Relaxed structures: LaNiGa2

A uniaxial stress strained LaNiGa2 along [010]. Positive strain is tensile. Indices refer to the conventional cell of the ordered crystal (Cmmm). The atoms and the rest of the lattice relaxed, so that the only stress is the imposed one.

LaNiGa2 (Cmmm), +1.2% uniaxial strain along [010], relaxed in PBE:
{"group": "Cmmm", "cell": {"a": 4.259, "b": 17.94, "c": 4.231}, "sites": [["Ga", "2b", 0, 0.5, 0], ["Ga", "2d", 0, 0, 0.5], ["Ga", "4j", 0, 0.2911, 0.5], ["La", "4i", 0, 0.1404, 0], ["Ni", "4j", 0, 0.4278, 0.5]]}

LaNiGa2 (Cmmm), +2.4% uniaxial strain along [010], relaxed in PBE:
{"group": "Cmmm", "cell": {"a": 4.248, "b": 18.153, "c": 4.215}, "sites": [["Ga", "2b", 0, 0.5, 0], ["Ga", "2d", 0, 0, 0.5], ["Ga", "4j", 0, 0.291, 0.5], ["La", "4i", 0, 0.14, 0], ["Ni", "4j", 0, 0.4275, 0.5]]}

LaNiGa2 (Cmmm), +3.6% uniaxial strain along [010], relaxed in PBE:
{"group": "Cmmm", "cell": {"a": 4.237, "b": 18.365, "c": 4.199}, "sites": [["Ga", "2b", 0, 0.5, 0], ["Ga", "2d", 0, 0, 0.5], ["Ga", "4j", 0, 0.2908, 0.5], ["La", "4i", 0, 0.1395, 0], ["Ni", "4j", 0, 0.4272, 0.5]]}

LaNiGa2 (Cmmm), +3.6% uniaxial strain along [010], other dimensions held, relaxed in PBE:
{"group": "Cmmm", "cell": {"a": 4.269, "b": 18.365, "c": 4.249}, "sites": [["Ga", "2b", 0, 0.5, 0], ["Ga", "2d", 0, 0, 0.5], ["Ga", "4j", 0, 0.2912, 0.5], ["La", "4i", 0, 0.1395, 0], ["Ni", "4j", 0, 0.4278, 0.5]]}
